Relaxed structures: Ge3Te4

In Ge3Te4, a fraction x of the Ge atoms was replaced by Si. Every composition used one cell of 7 atoms with 3 of these sites, and the atoms and the lattice relaxed.

Ge3Te4 (C2/m), relaxed in LDA (SIESTA):
{"group": "C2/m", "cell": {"a": 15.415, "b": 3.966, "c": 6.985, "beta": 116.95}, "sites": [["Ge", "2a", 0, 0, 0], ["Ge", "4i", 0.25, 0, 0.2248], ["Te", "4i", 0.1207, 0, 0.7788], ["Te", "4i", 0.1246, 0.5, 0.3001]]}

Si3Te4 (C2/m), relaxed in r2SCAN (VASP):
{"group": "C2/m", "cell": {"a": 15.272, "b": 3.905, "c": 6.926, "beta": 116.9}, "sites": [["Si", "2a", 0, 0, 0], ["Si", "4i", 0.2471, 0.5, 0.7236], ["Te", "4i", 0.1258, 0.5, 0.9621], ["Te", "4i", 0.1274, 0, 0.4592]]}

Si3Te4 (C2/m), relaxed in PBEsol (VASP) (doubtful: the result may have an error that comes from the set-up or the analysis):
{"group": "C2/m", "cell": {"a": 15.056, "b": 3.85, "c": 6.818, "beta": 116.91}, "sites": [["Si", "2a", 0, 0, 0], ["Si", "4i", 0.2487, 0.5, 0.7268], ["Te", "4i", 0.1251, 0, 0.4603], ["Te", "4i", 0.1257, 0.5, 0.9565]]}

Si3Te4 (C2/m), relaxed in LDA (SIESTA):
{"group": "C2/m", "cell": {"a": 15.04, "b": 3.88, "c": 6.84, "beta": 116.81}, "sites": [["Si", "2a", 0, 0, 0], ["Si", "4i", 0.2471, 0.5, 0.7249], ["Te", "4i", 0.1239, 0, 0.4598], ["Te", "4i", 0.126, 0.5, 0.9577]]}
